Relaxed structures: CuFeSe2

In CuFeSe2, one Cu atom in 8 (6-fold site) was replaced by Mg, Cd or Pt. All runs used one cell of 32 atoms, in which the atoms and the lattice relaxed.

CuFeSe2 (P-42m), spin-polarized, relaxed in r2SCAN:
{"group": "P-42m", "cell": {"a": 5.53, "c": 5.451}, "sites": [["Cu", "1a", 0, 0, 0], ["Cu", "1c", 0, 0, 0.5], ["Fe", "2e", 0, 0.5, 0], ["Se", "4n", 0.2599, 0.2599, 0.2549]]}

Mg substituting for Cu (6-fold site) in CuFeSe2 (P-42m), 1 in 8, spin-polarized, relaxed in r2SCAN:
{"group": "I-4", "cell": {"a": 7.843, "c": 22.253}, "sites": [["Cu", "2b", 0, 0, 0.5], ["Cu", "4e", 0, 0, 0.1308], ["Cu", "4e", 0, 0, 0.2502], ["Cu", "4e", 0, 0, 0.3753], ["Fe", "8g", 0.243, 0.2519, 0.3721], ["Fe", "8g", 0.2443, 0.7491, 0.3724], ["Mg", "2a", 0, 0, 0], ["Se", "8g", 0.0001, 0.7435, 0.6889], ["Se", "8g", 0.0006, 0.2634, 0.9322], ["Se", "8g", 0.0006, 0.742, 0.4377], ["Se", "8g", 0.001, 0.2615, 0.1905]]}

Mg substituting for Cu (6-fold site) in CuFeSe2 (P-42m), 1 in 8, spin-polarized, relaxed in PBEsol:
{"group": "I-4m2", "cell": {"a": 7.581, "c": 21.843}, "sites": [["Cu", "2b", 0, 0, 0.5], ["Cu", "4e", 0, 0, 0.1308], ["Cu", "4e", 0, 0, 0.2513], ["Cu", "4e", 0, 0, 0.376], ["Fe", "16j", 0.2425, 0.2528, 0.3722], ["Mg", "2a", 0, 0, 0], ["Se", "8i", 0, 0.2651, 0.6894], ["Se", "8i", 0, 0.2666, 0.4391], ["Se", "8i", 0, 0.2688, 0.1922], ["Se", "8i", 0, 0.2741, 0.9318]]}

Cd substituting for Cu (6-fold site) in CuFeSe2 (P-42m), 1 in 8, spin-polarized, relaxed in r2SCAN:
{"group": "I-4", "cell": {"a": 7.852, "c": 22.344}, "sites": [["Cd", "2a", 0, 0, 0], ["Cu", "2b", 0, 0, 0.5], ["Cu", "4e", 0, 0, 0.1307], ["Cu", "4e", 0, 0, 0.2497], ["Cu", "4e", 0, 0, 0.3749], ["Fe", "8g", 0.2422, 0.2514, 0.3716], ["Fe", "8g", 0.2434, 0.7496, 0.3718], ["Se", "8g", 0.0001, 0.7446, 0.6894], ["Se", "8g", 0.0007, 0.7429, 0.4374], ["Se", "8g", 0.0007, 0.271, 0.9301], ["Se", "8g", 0.0009, 0.2613, 0.1903]]}

Cd substituting for Cu (6-fold site) in CuFeSe2 (P-42m), 1 in 8, spin-polarized, relaxed in PBEsol:
{"group": "I-4m2", "cell": {"a": 7.586, "c": 21.908}, "sites": [["Cd", "2a", 0, 0, 0], ["Cu", "2b", 0, 0, 0.5], ["Cu", "4e", 0, 0, 0.1306], ["Cu", "4e", 0, 0, 0.2509], ["Cu", "4e", 0, 0, 0.3755], ["Fe", "16j", 0.2422, 0.252, 0.3717], ["Se", "8i", 0, 0.2646, 0.69], ["Se", "8i", 0, 0.2656, 0.4386], ["Se", "8i", 0, 0.2685, 0.192], ["Se", "8i", 0, 0.2807, 0.9302]]}

Pt substituting for Cu (6-fold site) in CuFeSe2 (P-42m), 1 in 8, spin-polarized, relaxed in r2SCAN:
{"group": "I-4", "cell": {"a": 7.817, "c": 21.768}, "sites": [["Cu", "2b", 0, 0, 0.5], ["Cu", "4e", 0, 0, 0.1249], ["Cu", "4e", 0, 0, 0.25], ["Cu", "4e", 0, 0, 0.3749], ["Fe", "8g", 0.2498, 0.7499, 0.8753], ["Fe", "8g", 0.2498, 0.2501, 0.8751], ["Pt", "2a", 0, 0, 0], ["Se", "8g", 0.0001, 0.2597, 0.4389], ["Se", "8g", 0.0002, 0.2602, 0.6887], ["Se", "8g", 0.0002, 0.2702, 0.9382], ["Se", "8g", 0.0002, 0.2597, 0.1886]]}

Pt substituting for Cu (6-fold site) in CuFeSe2 (P-42m), 1 in 8, spin-polarized, relaxed in PBEsol:
{"group": "I-4m2", "cell": {"a": 7.54, "c": 21.324}, "sites": [["Cu", "2b", 0, 0, 0.5], ["Cu", "4e", 0, 0, 0.1257], ["Cu", "4e", 0, 0, 0.2499], ["Cu", "4e", 0, 0, 0.3747], ["Fe", "16j", 0.2489, 0.2499, 0.8752], ["Pt", "2a", 0, 0, 0], ["Se", "8i", 0, 0.2687, 0.4397], ["Se", "8i", 0, 0.2694, 0.1898], ["Se", "8i", 0, 0.2695, 0.6898], ["Se", "8i", 0, 0.2804, 0.9391]]}
